Relaxed structures: ScBiO3

In ScBiO3, every Bi atom was replaced by Y or In. Each began in the structure of ScBiO3, and the atoms and the lattice relaxed within its symmetry.

ScYO3 (R3c), held on the lattice of ScBiO3, relaxed in PBEsol (VASP):
{"group": "R3c", "cell": {"a": 5.718, "c": 14.318}, "sites": [["O", "18b", 0.0578, 0.358, 0.785], ["Sc", "6a", 0, 0, 0.2211], ["Y", "6a", 0, 0, 0.0023]]}
